Magnetic moments of Zr2Co2In (P4/mbm)

The starting structure is Materials Project mp-22150.

VASP relaxed the atoms and the lattice in PBE, with PBE PAW potentials (Co, Zr_sv, In_d), a 520 eV cutoff, Gaussian smearing of 0.1 eV and 4×4×8 k-points along the computed cell's own vectors. The spins are collinear and spin–orbit coupling is left out, so no moment has an orbital part. An atom's moment is the part within a sphere round it, so the atoms' moments needn't add up to the cell's.

Computing times, on virtual CPUs of a shared Intel Xeon server
Method | k-points | Work | Runs | Total CPU time
PBE (VASP) | 4×4×8 | 1 cell of 10 atoms, relaxed | 6 | 7.4 h
A total includes any relaxation, mostly from another method's geometry, and further runs for band edges, spin states, other properties or references, whose cells and meshes can differ.

The PBE formation energy is against the pure elements, each relaxed by the same method, and has no fitted corrections. In a test on known compounds, such values lay typically 0.05 eV per atom from measured enthalpies, and over 0.18 in one case of ten. It doesn't show whether the crystal is stable against other compounds.

The crystal is tetragonal (P4/mbm). Its 10-atom cell in fractional coordinates:
a, b, c = 7.205, 7.205, 3.294 Å; α, β, γ = 90°, 90°, 90°
Co 0.3725 0.1275 0
Co 0.1275 0.6275 0
Co 0.6275 0.8725 0
Co 0.8725 0.3725 0
Zr 0.6665 0.1665 0.5
Zr 0.1665 0.3335 0.5
Zr 0.8335 0.6665 0.5
Zr 0.3335 0.8335 0.5
In 0 0 0
In 0.5 0.5 0

Spin moments in μB, in the same order of atoms:
PBE: 0.00 0.00 0.00 0.00 0.00 0.00 0.00 0.00 0.00 0.00

Net spin moment of the 10-atom cell: PBE gives 0.00 μB
Formation energy: PBE gives −0.363 eV/atom
Volume: PBE gives 17.10 Å³ per atom

In PBE the state given has no atom with a moment of 0.1 μB or more, and no gap or one of under 0.1 eV. Its spins started with sizes of 2.5 μB on Co. The crystal was first relaxed from a start with parallel spins, and two other patterns of signs were then tried at that geometry. Both ended with much the same moments as the first. An order that wasn't tried may lie lower. The relaxation kept the symmetry of the atoms and their starting spins. Any distortions of under 0.02 Å were then averaged out.

The measured lattice constant a is 7.2054 Å (Pottgen et al., 1996), while PBE gives 7.205 Å. The measured lattice constant c is 3.3159 Å (Pottgen et al., 1996), while PBE gives 3.294 Å.